Relaxed structures: VFeCoPt

In VFeCoPt, every Pt atom was replaced by Rh, Pd, Ag or Au. Each began in the structure of VFeCoPt, and the atoms and the lattice relaxed within its symmetry.

VFeCoPt (Pmmm), spin-polarized, relaxed in r2SCAN (doubtful):
{"group": "Pmmm", "cell": {"a": 3.689, "b": 3.718, "c": 3.742}, "sites": [["Co", "1f", 0.5, 0.5, 0], ["Fe", "1g", 0, 0.5, 0.5], ["Pt", "1d", 0.5, 0, 0.5], ["V", "1a", 0, 0, 0]]}

VFeCoRh (Pmmm), spin-polarized, relaxed in r2SCAN (doubtful):
{"group": "Pmmm", "cell": {"a": 3.557, "b": 3.691, "c": 3.799}, "sites": [["Co", "1d", 0.5, 0, 0.5], ["Fe", "1g", 0, 0.5, 0.5], ["Rh", "1f", 0.5, 0.5, 0], ["V", "1a", 0, 0, 0]]}

VFeCoPd (Pmmm), spin-polarized, relaxed in r2SCAN (doubtful):
{"group": "Pmmm", "cell": {"a": 3.69, "b": 3.725, "c": 3.729}, "sites": [["Co", "1f", 0.5, 0.5, 0], ["Fe", "1g", 0, 0.5, 0.5], ["Pd", "1d", 0.5, 0, 0.5], ["V", "1a", 0, 0, 0]]}

VFeCoAg (Pmmm), spin-polarized, relaxed in r2SCAN (doubtful):
{"group": "Pmmm", "cell": {"a": 3.707, "b": 3.798, "c": 3.864}, "sites": [["Ag", "1d", 0.5, 0, 0.5], ["Co", "1g", 0, 0.5, 0.5], ["Fe", "1f", 0.5, 0.5, 0], ["V", "1a", 0, 0, 0]]}

VFeCoAu (Pmmm), spin-polarized, relaxed in r2SCAN (doubtful):
{"group": "Pmmm", "cell": {"a": 3.766, "b": 3.771, "c": 3.834}, "sites": [["Au", "1d", 0.5, 0, 0.5], ["Co", "1g", 0, 0.5, 0.5], ["Fe", "1f", 0.5, 0.5, 0], ["V", "1a", 0, 0, 0]]}
